Relaxed structures: CdHg2Zn2O5

In CdHg2Zn2O5, every Zn atom was replaced by Be or Mn. Each began in the structure of CdHg2Zn2O5, and the atoms and the lattice relaxed within its symmetry.

CdHg2Zn2O5 (R3m), relaxed in PBEsol (VASP):
{"group": "R3m", "cell": {"a": 3.38, "c": 44.506}, "sites": [["Cd", "3a", 0, 0, 0.702], ["Hg", "3a", 0, 0, 0.2948], ["Hg", "3a", 0, 0, 0.4964], ["O", "3a", 0, 0, 0.057], ["O", "3a", 0, 0, 0.2451], ["O", "3a", 0, 0, 0.4468], ["O", "3a", 0, 0, 0.6539], ["O", "3a", 0, 0, 0.8554], ["Zn", "3a", 0, 0, 0.1002], ["Zn", "3a", 0, 0, 0.8985]]}

CdHg2Be2O5 (R3m), unstable to distortion according to a learned potential, relaxed in PBEsol (VASP):
{"group": "R3m", "cell": {"a": 3.1, "c": 43.486}, "sites": [["Be", "3a", 0, 0, 0.1001], ["Be", "3a", 0, 0, 0.8954], ["Cd", "3a", 0, 0, 0.7035], ["Hg", "3a", 0, 0, 0.2903], ["Hg", "3a", 0, 0, 0.495], ["O", "3a", 0, 0, 0.0647], ["O", "3a", 0, 0, 0.2403], ["O", "3a", 0, 0, 0.4452], ["O", "3a", 0, 0, 0.6555], ["O", "3a", 0, 0, 0.8599]]}

CdHg2Mn2O5 (R3m), spin-polarized, relaxed in PBEsol (VASP):
{"group": "R3m", "cell": {"a": 3.4, "c": 44.822}, "sites": [["Cd", "3a", 0, 0, 0.2983], ["Hg", "3a", 0, 0, 0.5026], ["Hg", "3a", 0, 0, 0.7037], ["Mn", "3a", 0, 0, 0.1003], ["Mn", "3a", 0, 0, 0.8997], ["O", "3a", 0, 0, 0.1418], ["O", "3a", 0, 0, 0.3459], ["O", "3a", 0, 0, 0.5578], ["O", "3a", 0, 0, 0.7572], ["O", "3a", 0, 0, 0.9428]]}

CdHg2Mn2O5 (R3m), held on the lattice of CdHg2Zn2O5, spin-polarized, relaxed in r2SCAN (our DFT code):
{"group": "R3m", "cell": {"a": 3.378, "c": 44.506}, "sites": [["Cd", "3a", 0, 0, 0.2985], ["Hg", "3a", 0, 0, 0.503], ["Hg", "3a", 0, 0, 0.7041], ["Mn", "3a", 0, 0, 0.1006], ["Mn", "3a", 0, 0, 0.8995], ["O", "3a", 0, 0, 0.1439], ["O", "3a", 0, 0, 0.3462], ["O", "3a", 0, 0, 0.555], ["O", "3a", 0, 0, 0.7559], ["O", "3a", 0, 0, 0.9434]]}

CdHg2Mn2O5 (R3m), held on the lattice of CdHg2Zn2O5, spin-polarized, relaxed in PBEsol (VASP):
{"group": "R3m", "cell": {"a": 3.38, "c": 44.506}, "sites": [["Cd", "3a", 0, 0, 0.2982], ["Hg", "3a", 0, 0, 0.5028], ["Hg", "3a", 0, 0, 0.7039], ["Mn", "3a", 0, 0, 0.1002], ["Mn", "3a", 0, 0, 0.8993], ["O", "3a", 0, 0, 0.1418], ["O", "3a", 0, 0, 0.3459], ["O", "3a", 0, 0, 0.558], ["O", "3a", 0, 0, 0.7573], ["O", "3a", 0, 0, 0.9425]]}
